Relaxed structures: ScZrSe3

In ScZrSe3, a fraction x of the Se atoms was replaced by S. Every composition used one cell of 10 atoms with 6 of these sites, and the atoms and the lattice relaxed.

ScZrSe3 (P-6c2), relaxed in PBEsol (our DFT code):
{"group": "P-6c2", "cell": {"a": 6.496, "c": 6.351}, "sites": [["Sc", "2a", 0, 0, 0], ["Se", "6k", 0.3383, 0.0066, 0.25], ["Zr", "2c", "1/3", "2/3", 0]]}

ScZrSe3 (P-6c2), relaxed in mBEEF (VASP):
{"group": "P-6c2", "cell": {"a": 6.689, "c": 6.43}, "sites": [["Sc", "2a", 0, 0, 0], ["Se", "6k", 0.0081, 0.3335, 0.25], ["Zr", "2c", "1/3", "2/3", 0]]}

ScZrSe3 (P-6c2), relaxed in HSE06 (our DFT code):
{"group": "P-6c2", "cell": {"a": 6.593, "c": 6.411}, "sites": [["Sc", "2a", 0, 0, 0], ["Se", "6k", 0.0007, 0.3323, 0.25], ["Zr", "2c", "1/3", "2/3", 0]]}

ScZrSe3 (P-6c2), relaxed in HISS (our DFT code):
{"group": "P-6c2", "cell": {"a": 6.578, "c": 6.409}, "sites": [["Sc", "2a", 0, 0, 0], ["Se", "6k", 0.0011, 0.332, 0.25], ["Zr", "2c", "1/3", "2/3", 0]]}

Sc2Zr2Se5S (Pm), relaxed in PBEsol (our DFT code):
{"group": "Pm", "cell": {"a": 6.436, "b": 6.329, "c": 6.444, "beta": 119.52}, "sites": [["S", "1a", 0.0205, 0, 0.6883], ["Sc", "2c", 0.9978, 0.2481, 0.9933], ["Se", "1a", 0.3383, 0, 0.3298], ["Se", "1a", 0.6663, 0, 0.0061], ["Se", "1b", 0.3396, 0.5, 0.0086], ["Se", "1b", 0.6646, 0.5, 0.6572], ["Se", "1b", 0.9885, 0.5, 0.3285], ["Zr", "2c", 0.3266, 0.2483, 0.6641]]}

Sc2Zr2Se5S (Pm), relaxed in HSE06 (our DFT code):
{"group": "Pm", "cell": {"a": 6.532, "b": 6.386, "c": 6.541, "beta": 119.52}, "sites": [["S", "1a", 0.027, 0, 0.6943], ["Sc", "2c", 0.9981, 0.2482, 0.9933], ["Se", "1a", 0.3313, 0, 0.3306], ["Se", "1a", 0.6662, 0, 0.9986], ["Se", "1b", 0.3328, 0.5, 0.0014], ["Se", "1b", 0.6642, 0.5, 0.6638], ["Se", "1b", 0.9957, 0.5, 0.3294], ["Zr", "2c", 0.3266, 0.2482, 0.6643]]}

Sc2Zr2Se3S3 (Pm), relaxed in PBEsol (our DFT code):
{"group": "Pm", "cell": {"a": 6.331, "b": 6.282, "c": 6.38, "beta": 119.32}, "sites": [["S", "1a", 0.0173, 0, 0.6885], ["S", "1a", 0.6683, 0, 0.9836], ["S", "1b", 0.3142, 0.5, 0.986], ["Sc", "2c", 0.9997, 0.2483, 0.9983], ["Se", "1a", 0.3446, 0, 0.3351], ["Se", "1b", 0.6678, 0.5, 0.6554], ["Se", "1b", 0.9872, 0.5, 0.3342], ["Zr", "2c", 0.3339, 0.2485, 0.677]]}

Sc2Zr2Se3S3 (Pm), relaxed in mBEEF (VASP):
{"group": "Pm", "cell": {"a": 6.514, "b": 6.362, "c": 6.558, "beta": 119.66}, "sites": [["S", "1a", 0.0286, 0, 0.6979], ["S", "1a", 0.6677, 0, 0.9716], ["S", "1b", 0.3054, 0.5, 0.9749], ["Sc", "2c", 0.0011, 0.249, 0.9959], ["Se", "1a", 0.3305, 0, 0.3374], ["Se", "1b", 0.0006, 0.5, 0.3341], ["Se", "1b", 0.6646, 0.5, 0.6682], ["Zr", "2c", 0.3335, 0.248, 0.6786]]}

Sc2Zr2Se3S3 (Pm), relaxed in HSE06 (our DFT code):
{"group": "Pm", "cell": {"a": 6.428, "b": 6.338, "c": 6.474, "beta": 119.34}, "sites": [["S", "1a", 0.0245, 0, 0.695], ["S", "1a", 0.668, 0, 0.9766], ["S", "1b", 0.308, 0.5, 0.9792], ["Sc", "2c", 0.9996, 0.2484, 0.9974], ["Se", "1a", 0.3368, 0, 0.3353], ["Se", "1b", 0.6672, 0.5, 0.6627], ["Se", "1b", 0.9948, 0.5, 0.3345], ["Zr", "2c", 0.3341, 0.2484, 0.6777]]}

Sc2Zr2Se3S3 (Pm), relaxed in HISS (our DFT code):
{"group": "Pm", "cell": {"a": 6.42, "b": 6.337, "c": 6.463, "beta": 119.36}, "sites": [["S", "1a", 0.0253, 0, 0.6964], ["S", "1a", 0.6685, 0, 0.9757], ["S", "1b", 0.3067, 0.5, 0.9783], ["Sc", "2c", 0.9996, 0.2485, 0.997], ["Se", "1a", 0.3355, 0, 0.3347], ["Se", "1b", 0.6677, 0.5, 0.6641], ["Se", "1b", 0.9955, 0.5, 0.3339], ["Zr", "2c", 0.3342, 0.2482, 0.678]]}

Sc2Zr2SeS5 (Pm), relaxed in PBEsol (our DFT code):
{"group": "Pm", "cell": {"a": 6.259, "b": 6.235, "c": 6.309, "beta": 119.66}, "sites": [["S", "1a", 0.0165, 0, 0.682], ["S", "1a", 0.3202, 0, 0.3327], ["S", "1a", 0.6713, 0, 0.987], ["S", "1b", 0.322, 0.5, 0.9873], ["S", "1b", 0.671, 0.5, 0.6805], ["Sc", "2c", 0.0028, 0.2485, 0.9968], ["Se", "1b", 0.9815, 0.5, 0.3314], ["Zr", "2c", 0.3393, 0.2487, 0.6695]]}

Sc2Zr2SeS5 (Pm), relaxed in HSE06 (our DFT code):
{"group": "Pm", "cell": {"a": 6.351, "b": 6.285, "c": 6.398, "beta": 119.67}, "sites": [["S", "1a", 0.0235, 0, 0.6887], ["S", "1a", 0.3138, 0, 0.3333], ["S", "1a", 0.6709, 0, 0.9801], ["S", "1b", 0.3155, 0.5, 0.9808], ["S", "1b", 0.6699, 0.5, 0.6862], ["Sc", "2c", 0.0024, 0.2486, 0.9963], ["Se", "1b", 0.9892, 0.5, 0.3318], ["Zr", "2c", 0.3395, 0.2486, 0.6699]]}

ScZrS3 (P-6c2), relaxed in PBEsol (our DFT code):
{"group": "P-6c2", "cell": {"a": 6.254, "c": 6.212}, "sites": [["S", "6k", 0.0103, 0.3318, 0.25], ["Sc", "2a", 0, 0, 0], ["Zr", "2c", "1/3", "2/3", 0]]}

ScZrS3 (P-6c2), relaxed in mBEEF (VASP):
{"group": "P-6c2", "cell": {"a": 6.404, "c": 6.284}, "sites": [["S", "6k", 0.0216, 0.3336, 0.25], ["Sc", "2a", 0, 0, 0], ["Zr", "2c", "1/3", "2/3", 0]]}

ScZrS3 (P-6c2), relaxed in HSE06 (our DFT code):
{"group": "P-6c2", "cell": {"a": 6.342, "c": 6.261}, "sites": [["S", "6k", 0.0172, 0.3323, 0.25], ["Sc", "2a", 0, 0, 0], ["Zr", "2c", "1/3", "2/3", 0]]}

ScZrS3 (P-6c2), relaxed in HISS (our DFT code):
{"group": "P-6c2", "cell": {"a": 6.333, "c": 6.26}, "sites": [["S", "6k", 0.018, 0.3318, 0.25], ["Sc", "2a", 0, 0, 0], ["Zr", "2c", "1/3", "2/3", 0]]}
